Crystal record: Hf2ZrSn2S10 (Cm)

The starting structure is that of HfS2 (P-3m1), with 2/5 of the Hf replaced by Sn and 1/5 of the Hf replaced by Zr in one ordered arrangement.

r2SCAN+D3(BJ): meta-GGA DFT, gave the structure
HSE06+D3(BJ): hybrid DFT, at the r2SCAN+D3(BJ) geometry
rVV10: plane-wave DFT, relaxed for itself

Computing times, on virtual CPUs of a shared AMD EPYC server
Method | k-points | One run
r2SCAN+D3(BJ) | 7×7×2 | 2 min on 2 CPUs
rVV10 | 7×7×2 | 86 s on 2 CPUs
r2SCAN+rVV10 | 7×7×2 | 65 s on 2 CPUs
HSE06+D3(BJ) | 4×4×1 | 90 s on 2 CPUs
One run is the wall time to compute the 15-atom cell from scratch, at fixed geometry with those k-points, plus any analysis of its bands, orbitals and charges, which differs between methods. Semilocal runs correct the energies, forces and stresses of HSE06+D3(BJ) for a coarse k-mesh, and a single run's time leaves them out.

The formation energy's elemental references include the S8 molecule. The HSE06+D3(BJ) k-mesh is coarse, which can put its gap about 0.05 eV off.

The crystal is monoclinic (Cm). Its primitive cell in extended XYZ format, in Å:
15
Lattice="0 -3.6423 0 -6.6887 1.8211 0.0644 0.5695 0 -14.1097" pbc="T T T"
S -2.573 0 -11.068
S -5.751 -1.821 -11.441
S -4.183 -1.821 -8.193
S -0.636 -1.821 -8.698
S -5.557 0 -5.326
S -2.04 0 -5.921
S -0.302 0 -2.572
S -3.478 -1.821 -3.016
S -1.167 -1.821 -13.785
S -4.906 0 -0.202
Zr -2.453 0 -8.549
Sn -6.11 -1.821 -14.044
Sn -3.779 -1.821 -5.588
Hf -0.784 -1.821 -11.194
Hf -5.235 0 -2.766

Property | Method and value
Band gap (eV) | r2SCAN+D3(BJ) gives 0.79, HSE06+D3(BJ) gives 1.30, rVV10 gives 0.21
Formation energy (eV/atom) | r2SCAN+D3(BJ) gives −1.327, rVV10 gives −1.175
Volume per atom (Å³) | r2SCAN+D3(BJ) gives 22.91, rVV10 gives 23.42
Harmonic-mean electron mass (m_e) | r2SCAN+D3(BJ) gives 0.547, HSE06+D3(BJ) gives 0.522

In r2SCAN+D3(BJ) the gap is indirect; the valence edge is mainly S p; the conduction edge is mainly S p, Sn s and Hf d.

At 0 K, the machine-learned potential SevenNet-0+D3(BJ) finds no imaginary vibration in a supercell of 60 atoms.